Relaxed structures: NiS

Films of NiS with (10-10) faces were cut to different thicknesses. Each has the bulk's composition, and bare surfaces. The in-plane lattice was held at the bulk's, and all atoms relaxed.

The (10-10) surface of NiS (P63/mmc), 5.9 Å film, relaxed in r2SCAN (VASP):
8
Lattice="3.4128 0 0 0 5.2124 0 0 0 17.9155" pbc="T T F"
S 0 3.909 6.585
Ni 1.706 2.661 7.618
Ni 1.706 5.158 7.618
S 0 1.303 8.294
S 1.706 3.909 9.621
Ni 0 0.055 10.297
Ni 0 2.552 10.297
S 1.706 1.303 11.331

The (10-10) surface of NiS (P63/mmc), 5.9 Å film, relaxed in LDA (SIESTA):
8
Lattice="3.3785 0 0 0 5.0545 0 0 0 17.9155" pbc="T T F"
S 0 3.791 6.615
Ni 1.689 2.571 7.66
Ni 1.689 5.01 7.66
S 0 1.264 8.322
S 1.689 3.791 9.593
Ni 0 0.044 10.255
Ni 0 2.483 10.255
S 1.689 1.264 11.3

The (10-10) surface of NiS (P63/mmc), 8.8 Å film, relaxed in r2SCAN (VASP):
12
Lattice="3.4128 0 0 0 5.2124 0 0 0 20.8648" pbc="T T F"
S 0 3.909 6.531
Ni 1.706 2.654 7.533
Ni 1.706 5.165 7.533
S 0 1.303 8.314
S 1.706 3.909 9.514
Ni 0 0 10.432
Ni 0 2.606 10.432
S 1.706 1.303 11.351
S 0 3.909 12.551
Ni 1.706 0.048 13.331
Ni 1.706 2.558 13.331
S 0 1.303 14.333

The (10-10) surface of NiS (P63/mmc), 8.8 Å film, relaxed in LDA (SIESTA):
12
Lattice="3.3785 0 0 0 5.0545 0 0 0 20.8648" pbc="T T F"
S 0 3.791 6.607
Ni 1.689 2.563 7.613
Ni 1.689 5.019 7.613
S 0 1.264 8.387
S 1.689 3.791 9.525
Ni 0 0 10.432
Ni 0 2.527 10.432
S 1.689 1.264 11.34
S 0 3.791 12.478
Ni 1.689 0.035 13.252
Ni 1.689 2.492 13.252
S 0 1.264 14.258

The (10-10) surface of NiS (P63/mmc), 11.8 Å film, relaxed in r2SCAN (VASP):
16
Lattice="3.4128 0 0 0 5.2124 0 0 0 23.8141" pbc="T T F"
S 0 3.909 6.529
Ni 1.706 2.654 7.545
Ni 1.706 5.165 7.545
S 0 1.303 8.326
S 1.706 3.909 9.495
Ni 0 0.006 10.369
Ni 0 2.6 10.369
S 1.706 1.303 11.364
S 0 3.909 12.45
Ni 1.706 2.612 13.445
Ni 1.706 5.206 13.445
S 0 1.303 14.319
S 1.706 3.909 15.489
Ni 0 0.048 16.269
Ni 0 2.558 16.269
S 1.706 1.303 17.285

The (10-10) surface of NiS (P63/mmc), 11.8 Å film, relaxed in LDA (SIESTA):
16
Lattice="3.3785 0 0 0 5.0545 0 0 0 23.8141" pbc="T T F"
S 0 3.791 6.616
Ni 1.689 2.562 7.632
Ni 1.689 5.02 7.632
S 0 1.264 8.402
S 1.689 3.791 9.528
Ni 0 0.005 10.385
Ni 0 2.522 10.385
S 1.689 1.264 11.387
S 0 3.791 12.427
Ni 1.689 2.532 13.429
Ni 1.689 5.049 13.429
S 0 1.264 14.286
S 1.689 3.791 15.412
Ni 0 0.035 16.182
Ni 0 2.492 16.182
S 1.689 1.264 17.199
